Relaxed structures: InAlPAs

The amount of Pb in InAlPAs was varied, by putting it in place of one In atom in cells of 32 and 16 atoms. In each cell the atoms and the lattice relaxed.

Pb substituting for In in InAlPAs (Pmm2), 12.5% Pb, relaxed in PBEsol (GPAW):
{"group": "Fmm2", "cell": {"a": 16.299, "b": 16.445, "c": 11.611}, "sites": [["Al", "16e", 0.1255, 0.1259, 0.7563], ["Al", "16e", 0.1259, 0.1261, 0.2518], ["As", "8d", 0.1247, 0, 0.1358], ["As", "8d", 0.131, 0, 0.6428], ["As", "16e", 0.1254, 0.2491, 0.6348], ["In", "4a", 0, 0, 0.9959], ["In", "8b", 0.25, 0.25, 0.4953], ["In", "8c", 0, 0.2484, 0.996], ["In", "8d", 0.249, 0, 0.9946], ["P", "8c", 0, 0.1241, 0.8653], ["P", "8c", 0, 0.132, 0.3575], ["P", "16e", 0.2494, 0.1254, 0.3656], ["Pb", "4a", 0, 0, 0.4953]]}

Pb substituting for In in InAlPAs (Pmm2), 25% Pb, relaxed in PBEsol (GPAW):
16
Lattice="-8.1567 0 0 4.0783 4.1219 5.8458 -4.0783 4.1219 -5.8458" pbc="T T T"
Al -8.151 4.133 -5.797
Al -4.084 4.133 -5.797
P -10.196 4.046 -4.569
P -6.117 4.116 -4.499
As -8.16 2.061 -1.343
As -4.075 2.061 -1.343
As -8.066 6.183 -1.265
As -4.169 6.183 -1.265
Al -4.072 4.111 0.049
Al -0.006 4.111 0.049
P -2.039 4.127 1.346
P -6.117 4.198 1.277
In -2.039 2.061 2.846
Pb -6.117 2.061 2.883
In -6.117 6.183 2.863
In -2.039 6.183 2.872
